Crystal record: Sr2ZrPbO6 (P4/mbm)

This crystal was modelled from Ba2ZrSnO6 (I4/m; itself made from BaZrO3 by substitution) by replacing Ba by Sr, then rearranging the Zr and Sn atoms into a pattern of space group P4/mbm, then replacing Sn by Pb.

How was it computed?
The geometry is from PBE (Quantum ESPRESSO, 60 Ry cutoff) under symmetry constraints. Single-point runs followed with the hybrid HSE06@PBE (GPAW).

Computing times, on virtual CPUs of a shared server
Method | k-points | One run
PBE (Quantum ESPRESSO) | 4×4×3 | 2.8 min on 8 CPUs
SCAN (VASP) | 4×4×3 | not given
HSE06@PBE (GPAW) | 2×2×2 | not given
One run is the wall time to compute the 20-atom cell from scratch, at fixed geometry with those k-points, plus any analysis of its bands, orbitals and charges, which differs between methods.

A machine-learned potential finds that this structure, once disturbed, distorts and gains at least 12 meV per atom. Spin-orbit coupling is left out of the properties listed below, though the crystal holds Pb.

What does the calculation predict?
Method | Band gap (eV) | Formation energy (eV/atom) | Volume per atom (Å³) | Harmonic-mean electron mass (m_e)
PBE | 1.19 | −2.485 | 14.69 | 0.326
HSE06@PBE | 2.11 | n/a | n/a | n/a

In PBE the gap is indirect; the valence edge is mainly O p; the conduction edge is mainly O p and Pb s.

What is known of its stability?
At 0 K, the machine-learned potential SevenNet-0 finds it unstable, with imaginary vibration at the zone centre (down to 115i cm⁻¹).

Where are the atoms?
The crystal is tetragonal (P4/mbm). Its primitive cell in POSCAR format:
Sr2ZrPbO6
1.0
0 5.8715 0
5.8715 0 0
0 0 -8.5238
O Zr Pb Sr
12 2 2 4
Direct
0 0 0.2438
0.5 0.5 0.7573
0 0 0.7573
0.5 0.5 0.2438
0.1955 0.6955 0.0006
0.6734 0.1734 0.5006
0.3266 0.8266 0.5006
0.8045 0.3045 0.0006
0.1734 0.3266 0.5006
0.6955 0.8045 0.0006
0.3045 0.1955 0.0006
0.8266 0.6734 0.5006
0 0 0.0006
0.5 0.5 0.0006
0.5 0.5 0.5006
0 0 0.5006
0.5 0 0.7572
0 0.5 0.244
0 0.5 0.7572
0.5 0 0.244